Relaxed structures: CoPdNi4

A uniaxial stress strained CoPdNi4 along [11-20]. Positive strain is tensile. The atoms and the rest of the lattice relaxed, so that the only stress is the imposed one.

CoPdNi4 (P3m1), spin-polarized, relaxed in r2SCAN:
{"group": "P3m1", "cell": {"a": 2.54, "c": 12.29}, "sites": [["Co", "1b", "1/3", "2/3", 0.1615], ["Ni", "1a", 0, 0, 0.9996], ["Ni", "1b", "1/3", "2/3", 0.6798], ["Ni", "1c", "2/3", "1/3", 0.3206], ["Ni", "1c", "2/3", "1/3", 0.8378], ["Pd", "1a", 0, 0, 0.5006]]}

CoPdNi4 (P3m1), spin-polarized, relaxed in HSE06:
{"group": "P3m1", "cell": {"a": 2.66, "c": 12.273}, "sites": [["Co", "1b", "1/3", "2/3", 0.1613], ["Ni", "1a", 0, 0, 0.0002], ["Ni", "1b", "1/3", "2/3", 0.6753], ["Ni", "1c", "2/3", "1/3", 0.323], ["Ni", "1c", "2/3", "1/3", 0.8382], ["Pd", "1a", 0, 0, 0.5018]]}

CoPdNi4 (P3m1), -1.2% uniaxial strain along [11-20], spin-polarized, relaxed in r2SCAN:
{"group": "Cm", "cell": {"a": 4.42, "b": 2.51, "c": 12.321, "beta": 90.41}, "sites": [["Co", "2a", 0.1667, 0.5, 0.8385], ["Ni", "2a", 0.1664, 0.5, 0.3202], ["Ni", "2a", 0.3327, 0, 0.1621], ["Ni", "2a", 0.3345, 0, 0.6795], ["Ni", "2a", 0.499, 0.5, 0.0004], ["Pd", "2a", 0.0007, 0, 0.4994]]}

CoPdNi4 (P3m1), -1.2% uniaxial strain along [11-20], spin-polarized, relaxed in PBEsol:
{"group": "Cm", "cell": {"a": 4.397, "b": 2.497, "c": 12.225, "beta": 90.39}, "sites": [["Co", "2a", 0.1668, 0.5, 0.8384], ["Ni", "2a", 0.1663, 0.5, 0.3211], ["Ni", "2a", 0.3331, 0, 0.1615], ["Ni", "2a", 0.3339, 0, 0.6796], ["Ni", "2a", 0.4998, 0.5, 0.9993], ["Pd", "2a", 0.0001, 0, 0.5]]}

CoPdNi4 (P3m1), +1.2% uniaxial strain along [11-20], spin-polarized, relaxed in r2SCAN:
{"group": "Cm", "cell": {"a": 4.379, "b": 2.571, "c": 12.259, "beta": 90.45}, "sites": [["Co", "2a", 0.3334, 0, 0.8384], ["Ni", "2a", 0.1658, 0.5, 0.1622], ["Ni", "2a", 0.1681, 0.5, 0.6794], ["Ni", "2a", 0.333, 0, 0.3202], ["Ni", "2a", 0.4987, 0.5, 0.0004], ["Pd", "2a", 0.0009, 0, 0.4993]]}

CoPdNi4 (P3m1), +1.2% uniaxial strain along [11-20], spin-polarized, relaxed in PBEsol:
{"group": "Cm", "cell": {"a": 4.356, "b": 2.557, "c": 12.167, "beta": 90.4}, "sites": [["Co", "2a", 0.3334, 0, 0.8384], ["Ni", "2a", 0.1665, 0.5, 0.1617], ["Ni", "2a", 0.1672, 0.5, 0.6795], ["Ni", "2a", 0.3329, 0, 0.3212], ["Ni", "2a", 0.4999, 0.5, 0.9993], ["Pd", "2a", 0.0001, 0, 0.5]]}

CoPdNi4 (P3m1), +2.4% uniaxial strain along [11-20], spin-polarized, relaxed in r2SCAN:
{"group": "Cm", "cell": {"a": 4.356, "b": 2.601, "c": 12.226, "beta": 90.96}, "sites": [["Co", "2a", 0.3337, 0, 0.8384], ["Ni", "2a", 0.1645, 0.5, 0.1623], ["Ni", "2a", 0.1702, 0.5, 0.6793], ["Ni", "2a", 0.3327, 0, 0.3203], ["Ni", "2a", 0.4967, 0.5, 0.0004], ["Pd", "2a", 0.0022, 0, 0.4993]]}

CoPdNi4 (P3m1), +2.4% uniaxial strain along [11-20], spin-polarized, relaxed in PBEsol:
{"group": "Cm", "cell": {"a": 4.335, "b": 2.587, "c": 12.137, "beta": 90.82}, "sites": [["Co", "2a", 0.3336, 0, 0.8383], ["Ni", "2a", 0.1664, 0.5, 0.1617], ["Ni", "2a", 0.1678, 0.5, 0.6795], ["Ni", "2a", 0.3324, 0, 0.3212], ["Ni", "2a", 0.4998, 0.5, 0.9994], ["Pd", "2a", 0.0001, 0, 0.4999]]}

CoPdNi4 (P3m1), +2.4% uniaxial strain along [11-20], other dimensions held, spin-polarized, relaxed in r2SCAN:
{"group": "Cm", "cell": {"a": 4.4, "b": 2.601, "c": 12.29, "beta": 90.0}, "sites": [["Co", "2a", 0.3339, 0, 0.1616], ["Ni", "2a", 0.1653, 0.5, 0.8376], ["Ni", "2a", 0.1696, 0.5, 0.3206], ["Ni", "2a", 0.3314, 0, 0.6798], ["Ni", "2a", 0.499, 0.5, 0.9996], ["Pd", "2a", 0.0008, 0, 0.5007]]}

CoPdNi4 (P3m1), +2.4% uniaxial strain along [11-20], other dimensions held, spin-polarized, relaxed in PBEsol:
{"group": "Cm", "cell": {"a": 4.377, "b": 2.587, "c": 12.196, "beta": 90.0}, "sites": [["Co", "2a", 0.3339, 0, 0.1617], ["Ni", "2a", 0.1659, 0.5, 0.8382], ["Ni", "2a", 0.1689, 0.5, 0.3204], ["Ni", "2a", 0.3317, 0, 0.6788], ["Ni", "2a", 0.4994, 0.5, 0.0007], ["Pd", "2a", 0.0003, 0, 0.5001]]}
